MoZr2C3 (P3m1)

MoZr2C3 was modelled from MoSi2C3 (P3m1; itself made from SiC by substitution) by replacing Si by Zr.

Structure relaxed by r2SCAN in our DFT code. Relaxed separately: the hybrid HSE06 (our DFT code), PBEsol (our DFT code) and the machine-learned potential PET-OMat-S.

Computing times, on virtual CPUs of a shared AMD EPYC server
Method | k-points | One run
r2SCAN (our DFT code) | 13×13×5 | 60 s on 1 CPU
PBEsol (our DFT code) | 13×13×5 | 32 s on 1 CPU
MS2 (GPAW) | 13×13×5 | not given
OFR2 (VASP) | 13×13×5 | not given
HSE06 (our DFT code) | 11×11×4 | 46 s on 4 CPUs
PET-OMat-S | n/a | under 1 s on 1 CPU
PBEsol+DMFT (w2dynamics) | 16×16×6 | not given
One run is the wall time to compute the 6-atom cell from scratch, at fixed geometry with those k-points, plus any analysis of its bands, orbitals and charges, which differs between methods. DMFT's k-points and times are for primitive cells, which can have fewer atoms, and one run covers its bands and all the iterations of its loop.

The formation energy's elemental references include diamond-cubic C. HSE06 tends to make a metal's bands too wide and its moments too large, so a GGA is often nearer to measurement. The density of states is a broadened average over interpolated bands, and can be 20% or more from the value at the Fermi level itself.

data_MoZr2C3
_symmetry_space_group_name_H-M 'P3m1'
_symmetry_Int_Tables_number 156
_cell_length_a 3.489
_cell_length_b 3.489
_cell_length_c 8.593
_cell_angle_alpha 90
_cell_angle_beta 90
_cell_angle_gamma 120
loop_
_atom_site_label
_atom_site_fract_x
_atom_site_fract_y
_atom_site_fract_z
C1 0 0 0.0257
C2 0.6667 0.3333 0.6622
C3 0.3333 0.6667 0.3089
Zr1 0 0 0.7577
Zr2 0.6667 0.3333 0.4107
Mo1 0.3333 0.6667 0.0847

Property | r2SCAN | HSE06 | PBEsol | PET-OMat-S
Formation energy (eV/atom) | −0.151 | −0.026 | 0.016 | −0.043
Volume per atom (Å³) | 15.10 | 14.88 | 14.75 | 15.15
Bulk modulus (GPa) | n/a | 184 | 181 | 157
Density of states at E_F (states/eV per atom) | 0.61 | 0.44 | 0.61 | n/a
Shear modulus (GPa) | n/a | 48 | 40 | 34
Debye temperature from elasticity (K) | n/a | 390 | 357 | 332
Highest phonon at Γ (cm⁻¹) | 687 | 716 | 703 | 640

It has no band gap in r2SCAN, and the states at the Fermi level are mainly Mo d and Zr d. It has none in HSE06 either. Dynamical mean-field theory (PBEsol+DMFT in w2dynamics; U = 3.2 eV and J = 0.53 eV on Mo d) describes the paramagnet at 600 K. Such results depend on U and J. The paramagnet is a Fermi liquid. It has a mass enhancement of 1.1 and no large unscreened d moment.

At 0 K, r2SCAN finds no imaginary vibration at the zone centre.